Relaxed structures: In2AlP2As

In strained In2AlP2As, one Al atom in 4 was replaced by Zn or Pb. All runs used one cell of 24 atoms, in which the atoms and the lattice normal to the strained plane relaxed.

In2AlP2As (P3m1), under +1.5% of biaxial strain in the (0001) plane (on the ordered crystal's own axes), relaxed in PBE (GPAW):
{"group": "P3m1", "cell": {"a": 4.224, "c": 10.073}, "sites": [["Al", "1b", "1/3", "2/3", 0.3281], ["As", "1a", 0, 0, 0.4021], ["In", "1a", 0, 0, 0.6675], ["In", "1c", "2/3", "1/3", 0.0076], ["P", "1b", "1/3", "2/3", 0.0923], ["P", "1c", "2/3", "1/3", 0.7524]]}

Zn substituting for Al in In2AlP2As (P3m1), under +1.5% of biaxial strain in the (0001) plane (on the ordered crystal's own axes), 1 in 4, spin-polarized, relaxed in PBE (GPAW):
{"group": "P3m1", "cell": {"a": 8.448, "c": 10.039}, "sites": [["Al", "3d", 0.0038, 0.5019, 0.3311], ["As", "1c", "2/3", "1/3", 0.4004], ["As", "3d", 0.1661, 0.3322, 0.4004], ["In", "1b", "1/3", "2/3", 0.0097], ["In", "1c", "2/3", "1/3", 0.6667], ["In", "3d", 0.1672, 0.3345, 0.6657], ["In", "3d", 0.3311, 0.1655, 0.0082], ["P", "1a", 0, 0, 0.0922], ["P", "1b", "1/3", "2/3", 0.7534], ["P", "3d", 0.3329, 0.1664, 0.7507], ["P", "3d", 0.5004, 0.0007, 0.0926], ["Zn", "1a", 0, 0, 0.3313]]}
